Computed properties of Pd6Mn5Fe (C2/m)

Pd6Mn5Fe was built from NiFe (P2/m; itself made from Fe by substitution) by replacing 83.3% of the Fe by Mn in an ordered pattern, then replacing Ni by Pd.

PBEsol: plane-wave DFT, gave the structure
HSE06: hybrid DFT, relaxed for itself
MACE-MPA-0: machine-learned potential, relaxed for itself

Computing times, on virtual CPUs of a shared AMD EPYC server
Method | k-points | One run
PBEsol | 7×7×7 | 90 s on 4 CPUs
HSE06 | 7×7×7 | 7.5 min on 16 CPUs
MACE-MPA-0 | n/a | under 1 s on 1 CPU
One run is the wall time to compute the 12-atom cell from scratch, at fixed geometry with those k-points, plus any analysis of its bands, orbitals and charges, which differs between methods.

The formation energy's elemental references include antiferromagnetic fcc Mn. HSE06 tends to make a metal's bands too wide and its moments too large, so a GGA is often nearer to measurement. Bulk Pd6Mn5Fe was computed with parallel spins. At its relaxed geometry under PBEsol, the lower of two antiparallel starts ends about 120 meV per magnetic atom lower, so the moment, gap and stability given are not the ground state's. A review of the runs doubts the formation energy and spin moment per atom from PBEsol, as the run may have ended in a false, metastable or unconverged electronic or spin state.

Property | Method and value
Formation energy (eV/atom) | PBEsol gives 0.028, HSE06 gives −0.511, MACE-MPA-0 gives −0.103
Spin moment per atom (μB) | PBEsol gives 2.01, HSE06 gives 2.28
Volume per atom (Å³) | PBEsol gives 14.21, HSE06 gives 15.63, MACE-MPA-0 gives 15.06
Bulk modulus (GPa) | MACE-MPA-0 gives 121

It has no band gap in PBEsol, and the states at the Fermi level are mainly Mn d and Fe d. It has none in HSE06 either. r2SCAN in a DFT program has no result, as it relaxes the crystal to another structure.

At 0 K, MACE-MPA-0 finds no imaginary vibration in a supercell of 48 atoms. In PBEsol it is unstable against its elements.

data_Pd6Mn5Fe
_symmetry_space_group_name_H-M 'C2/m'
_symmetry_Int_Tables_number 12
_cell_length_a 8.935
_cell_length_b 5.68
_cell_length_c 7.805
_cell_angle_alpha 90
_cell_angle_beta 120.55
_cell_angle_gamma 90
loop_
_atom_site_label
_atom_site_fract_x
_atom_site_fract_y
_atom_site_fract_z
Mn1 0.4455 0.2539 0.1687
Mn2 0 0.5 0.5
Fe1 0 0 0.5
Pd1 0.194 0 0.1583
Pd2 0.6905 0 0.1601
Pd3 0.25 0.25 0.5